Relaxed structures: TiV2MoO10

The amount of Cl in TiV2MoO10 was varied, by putting it in place of one O atom (next to 1 V) in cells of 28 and 14 atoms. In each cell the atoms and the lattice relaxed.

Cl substituting for O (next to 1 V) in TiV2MoO10 (P4mm), 5% Cl, spin-polarized, relaxed in PBE (Quantum ESPRESSO):
28
Lattice="0.1537 6.6623 -4.484 0.1532 -6.662 -4.4841 -6.9064 -0.0005 4.7266" pbc="T T T"
Ti 0.254 0 -8.319
V 0.205 -3.282 -6.737
V 0.205 3.282 -6.737
V -2.07 0 -6.047
O -1.191 -3.268 -5.684
O -3.029 -1.44 -5.665
O -3.029 1.44 -5.666
O -1.19 3.267 -5.684
O -0.666 0.001 -5.153
O -3.11 -3.298 -3.555
O -3.11 3.298 -3.554
O 0.073 -4.749 -3.278
O 0.072 4.749 -3.278
O -0.112 -1.963 -3.167
O -0.111 1.963 -3.167
O -2.11 0 -3.107
O -4.836 -0.001 -3.013
Ti -0.16 0 -3.046
V -3.421 0 -2.053
O -5.154 -3.383 -1.162
O -3.264 -1.49 -1.156
O -3.264 1.49 -1.156
O -5.153 3.383 -1.162
O -0.062 0 -1.145
Mo -3.267 -3.375 -0.765
Mo -3.266 3.374 -0.766
Cl -4.922 -0.001 0.96
O -1.867 0.001 1.278

Cl substituting for O (next to 1 V) in TiV2MoO10 (P4mm), 10% Cl, spin-polarized, relaxed in PBE (Quantum ESPRESSO):
14
Lattice="0.1612 0.0158 -5.9861 -0.0019 -6.6664 -0.0192 -6.4757 -0.008 0.483" pbc="T T T"
O -2.867 -3.324 -5.691
Cl -4.495 -0.003 -4.713
Ti -0.15 0.01 -4.491
O -0.1 -4.727 -4.261
O -0.11 -1.922 -4.259
V -0.022 -3.324 -3.272
O -0.932 0.002 -2.712
O -1.334 -3.33 -2.124
O -4.993 -3.327 -1.917
O -3.144 -5.259 -1.77
O -3.141 -1.4 -1.751
V -2.163 -6.662 -1.558
Mo -3.139 -3.331 -1.377
O -1.435 -6.661 0.04
